Relaxed structures from a DFT study of Zn on Ta's site in Ta3N5 (Cmcm)

They can include metastable forms and reference structures, such as a clean host or a free molecule. Learned potentials proposed many of the starting structures, and made any amorphous part.

A periodic cell (N50Ta29Zn, charge -1), relaxed in DD-RSH-CAM:
80
Lattice="0 -10.2616 0 0 0 10.2984 -9.6807 -5.1308 0" pbc="T T T"
Ta -7.705 -11.643 0.6
Ta -3.845 -11.625 0.633
Ta -9.674 -6.534 0.626
Ta -5.824 -6.494 0.626
Ta -1.966 -6.51 0.602
N -0.002 -7.237 0.707
N -5.795 -12.226 0.759
N -7.738 -7.124 0.784
N -3.884 -7.096 0.759
N -1.941 -1.997 0.779
N -7.766 -9.803 1.218
N -3.883 -9.769 1.224
N -1.923 -4.67 1.218
N -5.804 -4.637 1.222
N -0.002 -10.055 1.825
N -7.731 -12.64 2.569
Ta -7.77 -8.282 2.581
Ta -3.9 -8.231 2.581
Ta -0.013 -8.152 2.602
N -5.806 -7.564 2.568
N -1.953 -7.51 2.57
Ta -5.804 -3.099 2.586
Ta -1.931 -3.15 2.581
N -0.003 -2.597 2.555
N -3.878 -2.427 2.571
N -9.679 -15.166 3.25
N -3.867 -9.767 3.928
N -5.806 -4.636 3.93
N -7.724 -9.795 3.953
N -1.95 -4.664 3.951
N -5.79 -12.23 4.379
N -7.746 -7.102 4.358
N -3.89 -7.096 4.376
N 0 -7.139 4.379
N -1.934 -1.975 4.363
Ta -3.85 -11.618 4.535
Ta -5.825 -6.487 4.538
Ta -7.749 -11.679 4.564
Ta -9.676 -6.467 4.554
Ta -1.93 -6.547 4.565
Ta -7.741 -8.886 5.74
Ta -1.931 -3.75 5.736
Ta -3.867 -8.864 5.757
Ta -5.806 -3.728 5.762
N -7.668 -13.344 5.945
N -9.675 -8.261 5.905
N -5.819 -8.258 5.927
N -2.006 -8.21 5.948
N -3.849 -3.127 5.927
Zn -9.677 -13.925 5.978
N -9.674 -5.622 6.27
N -7.726 -10.712 6.388
N -3.845 -10.723 6.364
N -5.83 -5.591 6.363
N -1.951 -5.579 6.385
N -5.752 -12.913 7.748
Ta -7.648 -12.252 7.685
Ta -3.818 -12.239 7.723
N -7.771 -7.782 7.737
Ta -5.84 -7.111 7.721
Ta -2.014 -7.12 7.685
Ta -9.668 -7.041 7.671
N -1.896 -2.643 7.737
N -9.678 -12.849 7.822
N -3.919 -7.79 7.755
N -7.707 -10.728 9.085
N -3.861 -10.725 9.09
N -5.802 -5.596 9.086
N -1.967 -5.598 9.085
N -9.678 -5.52 9.223
N -7.696 -13.412 9.524
Ta -0.004 -8.696 9.476
N -5.834 -8.265 9.537
N -1.978 -8.281 9.522
N -3.844 -3.135 9.539
N -9.678 -8.243 9.554
Ta -7.764 -8.885 9.686
Ta -3.908 -8.877 9.685
Ta -1.925 -3.753 9.685
Ta -5.779 -3.749 9.685

A periodic cell (N50Ta29Zn, charge -3), relaxed in DD-RSH-CAM:
80
Lattice="0 -10.2616 0 0 0 10.2984 -9.6807 -5.1308 0" pbc="T T T"
Ta -7.746 -11.641 0.615
Ta -3.865 -11.639 0.617
Ta -9.677 -6.491 0.602
Ta -5.806 -6.51 0.619
Ta -1.923 -6.511 0.616
N -0.001 -7.091 0.739
N -5.802 -12.245 0.763
N -7.747 -7.104 0.767
N -3.879 -7.114 0.763
N -1.936 -1.974 0.766
N -7.748 -9.792 1.228
N -3.894 -9.787 1.219
N 0 -9.778 1.174
N -5.794 -4.656 1.218
N -1.941 -4.661 1.227
N -7.725 -12.719 2.56
Ta -7.771 -8.26 2.585
Ta -3.895 -8.253 2.575
Ta -0.014 -8.273 2.615
N -5.818 -7.561 2.565
N -1.959 -7.595 2.563
Ta -5.813 -3.121 2.581
Ta -1.936 -3.129 2.586
N -0.004 -2.489 2.555
N -3.866 -2.425 2.567
N 0 -9.801 3.807
N -7.694 -9.777 3.938
N -3.87 -9.78 3.931
N -5.805 -4.649 3.93
N -1.987 -4.647 3.936
N -0.001 -6.937 4.236
N -5.793 -12.246 4.369
N -7.75 -7.096 4.372
N -3.89 -7.11 4.366
N -1.932 -1.97 4.377
Ta -3.859 -11.629 4.543
Ta -5.817 -6.496 4.546
Ta -9.678 -6.409 4.542
Ta -7.77 -11.668 4.551
Ta -1.91 -6.538 4.553
Ta -7.742 -8.901 5.747
Ta -1.933 -3.771 5.744
Zn -0.002 -8.968 5.836
Ta -3.834 -8.861 5.764
Ta -5.844 -3.728 5.77
N -7.721 -13.347 5.914
N -9.676 -8.396 5.928
N -5.797 -8.263 5.914
N -1.957 -8.215 5.917
N -3.873 -3.133 5.916
N -7.721 -10.732 6.378
N -3.843 -10.733 6.37
N -9.675 -5.745 6.374
N -5.835 -5.602 6.369
N -1.948 -5.602 6.378
N -5.787 -12.972 7.734
Ta -7.753 -12.284 7.697
Ta -3.853 -12.278 7.713
N -7.73 -7.846 7.736
N -3.889 -7.844 7.742
Ta -1.901 -7.154 7.7
Ta -9.671 -7.148 7.669
Ta -5.804 -7.147 7.717
N -1.94 -2.708 7.734
N -9.676 -12.817 7.87
N -7.71 -10.741 9.088
N -3.874 -10.741 9.078
N -9.676 -5.62 9.071
N -5.798 -5.611 9.078
N -1.963 -5.611 9.09
N -7.721 -13.427 9.54
N -5.815 -8.274 9.544
N -1.953 -8.3 9.538
N -3.863 -3.143 9.542
N -9.68 -8.317 9.566
Ta -7.761 -8.897 9.68
Ta -3.883 -8.888 9.675
Ta -0.003 -8.885 9.65
Ta -5.805 -3.759 9.68
Ta -1.929 -3.767 9.681

A periodic cell (N50Ta29Zn, charge -2, net moment 1 μB), relaxed in DD-RSH-CAM:
80
Lattice="0 -10.2616 0 0 0 10.2984 -9.6807 -5.1308 0" pbc="T T T"
Ta -7.723 -11.635 0.607
Ta -3.857 -11.632 0.617
Ta -9.676 -6.494 0.624
Ta -5.813 -6.502 0.619
Ta -1.945 -6.505 0.609
N 0 -7.093 0.746
N -5.792 -12.24 0.76
N -7.749 -7.104 0.772
N -3.887 -7.109 0.759
N -1.933 -1.974 0.772
N -7.744 -9.788 1.217
N -3.889 -9.782 1.22
N -0.001 -9.781 1.234
N -5.798 -4.65 1.219
N -1.944 -4.657 1.216
N -7.72 -12.684 2.556
Ta -7.763 -8.271 2.576
Ta -3.893 -8.252 2.574
Ta -0.012 -8.204 2.571
N -5.815 -7.573 2.565
N -1.962 -7.555 2.555
Ta -5.811 -3.12 2.578
Ta -1.939 -3.139 2.577
N -0.001 -2.497 2.553
N -3.867 -2.439 2.568
N -9.678 -14.974 3.723
N -7.725 -9.799 3.94
N -3.868 -9.785 3.931
N -5.807 -4.653 3.931
N -1.952 -4.668 3.938
N -0.001 -7.08 4.299
N -5.797 -12.245 4.376
N -7.743 -7.12 4.37
N -3.886 -7.112 4.371
N -1.936 -1.99 4.374
Ta -3.858 -11.635 4.541
Ta -5.818 -6.501 4.544
Ta -7.76 -11.686 4.556
Ta -1.921 -6.554 4.558
Ta -9.677 -6.501 4.581
Ta -7.737 -8.913 5.746
Ta -1.938 -3.781 5.743
Ta -3.843 -8.874 5.766
Ta -5.835 -3.74 5.771
N -7.702 -13.357 5.932
Zn -0.001 -8.886 5.948
N -9.677 -8.333 5.901
N -5.805 -8.275 5.92
N -1.978 -8.224 5.935
N -3.867 -3.146 5.921
N -9.675 -5.694 6.321
N -7.737 -10.739 6.382
N -3.847 -10.742 6.366
N -5.831 -5.61 6.366
N -1.938 -5.608 6.38
N -5.782 -12.963 7.743
Ta -7.738 -12.289 7.704
Ta -3.849 -12.274 7.716
N -7.747 -7.829 7.729
Ta -1.922 -7.158 7.707
Ta -9.672 -7.111 7.688
Ta -5.812 -7.144 7.719
N -1.926 -2.69 7.727
N -3.896 -7.835 7.752
N -9.679 -12.855 7.873
N -7.712 -10.736 9.083
N -3.869 -10.739 9.081
N -9.676 -5.599 9.085
N -5.803 -5.609 9.08
N -1.963 -5.606 9.083
N -7.72 -13.42 9.549
N -5.823 -8.274 9.543
N -1.956 -8.292 9.548
N -3.856 -3.144 9.541
N 0.001 -3.149 9.544
Ta -7.76 -8.89 9.672
Ta -3.89 -8.886 9.675
Ta -0.004 -8.86 9.658
Ta -5.799 -3.757 9.678
Ta -1.931 -3.76 9.672
